ScPtZn (I4mm)

ScPtZn was modelled from ScPtAu (I4mm) by replacing Au by Zn.

We optimised the atoms and lattice with plane-wave r2SCAN in our DFT code, keeping the symmetry. For comparison we relaxed it with PBEsol (our DFT code).

Computing times, on virtual CPUs of a shared AMD EPYC server
Method | k-points | One run
r2SCAN (our DFT code) | 10×10×10 | 23 s on 1 CPU
PBEsol (our DFT code) | 10×10×10 | 16 s on 1 CPU
TM (VASP) | 10×10×10 | not given
SCAN (GPAW) | 10×10×10 | not given
HSE06 (our DFT code) | 8×8×8 | 40 s on 2 CPUs
HISS (our DFT code) | 8×8×8 | 50 s on 2 CPUs
One run is the wall time to compute the 3-atom cell from scratch, at fixed geometry with those k-points, plus any analysis of its bands, orbitals and charges, which differs between methods.

The plasma energy is the unscreened one, from the bands' slopes on the Fermi surface, which was sampled on a fine grid of its own, and not on the k-mesh. It is not the plasmon's energy, which is shifted by transitions between bands. Among metals that have been measured, Drude fits to optical data mostly come within 10% of such values for simple and noble metals. They are up to about 40% lower for transition metals and their compounds, and lower still for strongly correlated ones. The mean over directions is a root mean square, and can be far from the value in any one direction: here the values in the basal plane and along c differ by a factor of up to 1.7. Spin-orbit coupling can matter with Pt: in tests on metals with 5d elements, it lowered the plasma energy by 5% typically and 17% at most. The product ρλ of resistivity and mean free path follows from the Fermi surface alone, which was sampled on a fine grid of its own, and not on the k-mesh. It assumes one mean free path λ for all electrons, and gives neither ρ nor λ by itself. The smaller it is, the less resistivity a thin film's or wire's surfaces add. As a guide to real films it is rough: among metals that have been measured, fits to resistivity against thickness match it for some, and are larger for most, at times tenfold. The mean over directions is a harmonic one, and can be far from the value in any one direction: here the values in the basal plane and along c differ by a factor of up to 2.1. Spin-orbit coupling can matter with Pt: in tests on W and Pt, it raised ρλ by 10 to 25%.

data_ScPtZn
_symmetry_space_group_name_H-M 'I4mm'
_symmetry_Int_Tables_number 107
_cell_length_a 3.422
_cell_length_b 3.422
_cell_length_c 8.503
_cell_angle_alpha 90
_cell_angle_beta 90
_cell_angle_gamma 90
loop_
_atom_site_label
_atom_site_fract_x
_atom_site_fract_y
_atom_site_fract_z
Sc1 0 0 0.9982
Pt1 0 0 0.6577
Zn1 0 0 0.32

At 0 K, PBEsol finds an imaginary vibration in a supercell of 192 atoms, which may only come from too few k-points.

Property | r2SCAN | PBEsol
Formation energy (eV/atom) | −0.923 | −0.852
Volume per atom (Å³) | 16.60 | 16.24
Drude plasma energy (mean over directions), in eV | 4.02 | 3.93
Resistivity times mean free path, ρλ (mean over directions), in 10⁻¹⁶ Ω m² | 17.4 | 16.6

It has no band gap in r2SCAN. It has none in HSE06 or HISS either.

A sample of this composition has been made, with a cell that fits Cmcm (Hoffmann et al., 2013).